Tetragonal CdPbGe2P4 from first principles

This crystal was derived from CdSnAs2 (I-42d) by replacing Sn by Ge, then replacing As by P, then replacing 50% of the Cd by Pb in an ordered pattern.

Our DFT code relaxed the cell in r2SCAN, with our DFT code's soft PAW datasets, plane waves to 500 eV, Gaussian smearing of 0.1 eV. A copy was also relaxed with the hybrid HSE06 (our DFT code), PBEsol (our DFT code) and the machine-learned potential PET-OMAD-S.

Computing times, on virtual CPUs of a shared AMD EPYC server
Method | k-points | One run
r2SCAN (our DFT code) | 9×9×9 | 2.6 min on 1 CPU
PBEsol (our DFT code) | 9×9×9 | 88 s on 1 CPU
MS-B86bl (VASP) | 9×9×9 | not given
MS2 (GPAW) | 9×9×9 | not given
HSEsol (our DFT code) | 9×9×9 | 62 s on 16 CPUs
HSE06 (our DFT code) | 9×9×9 | 64 s on 16 CPUs
PET-OMAD-S | n/a | under 1 s on 1 CPU
One run is the wall time to compute the 8-atom cell from scratch, at fixed geometry with those k-points, plus any analysis of its bands, orbitals and charges, which differs between methods.

The cell's proportions changed by 28% as it relaxed. A machine-learned potential finds that this structure, once disturbed, distorts and gains at least 18 meV per atom. The formation energy's elemental references include orthorhombic P. HSE06 tends to make a metal's bands too wide and its moments too large, so a GGA is often nearer to measurement. The density of states is a broadened average over interpolated bands, and can be 20% or more from the value at the Fermi level itself.

Formation energy (eV/atom): r2SCAN gives 0.022, HSE06 gives 0.047, PBEsol gives 0.082, PET-OMAD-S gives 0.078
Volume per atom (Å³): r2SCAN gives 24.02, HSE06 gives 24.17, PBEsol gives 23.11, PET-OMAD-S gives 23.65
Density of states within 0.4 eV of E_F (states/eV per atom): r2SCAN gives 0.14, HSE06 gives 0.08, PBEsol gives 0.20

It has no band gap in r2SCAN. It has none in HSEsol or HSE06 either.

At 0 K, r2SCAN finds no imaginary vibration at the zone centre, though PBEsol finds it unstable against strain. In r2SCAN it is unstable against its elements.

data_CdPbGe2P4
_symmetry_space_group_name_H-M 'I-4'
_symmetry_Int_Tables_number 82
_cell_length_a 6.229
_cell_length_b 6.229
_cell_length_c 9.902
_cell_angle_alpha 90
_cell_angle_beta 90
_cell_angle_gamma 90
loop_
_atom_site_label
_atom_site_fract_x
_atom_site_fract_y
_atom_site_fract_z
P1 0.2648 0.1946 0.384
Pb1 0 0.5 0.25
Cd1 0 0 0
Ge1 0.5 0 0.25
Ge2 0 0 0.5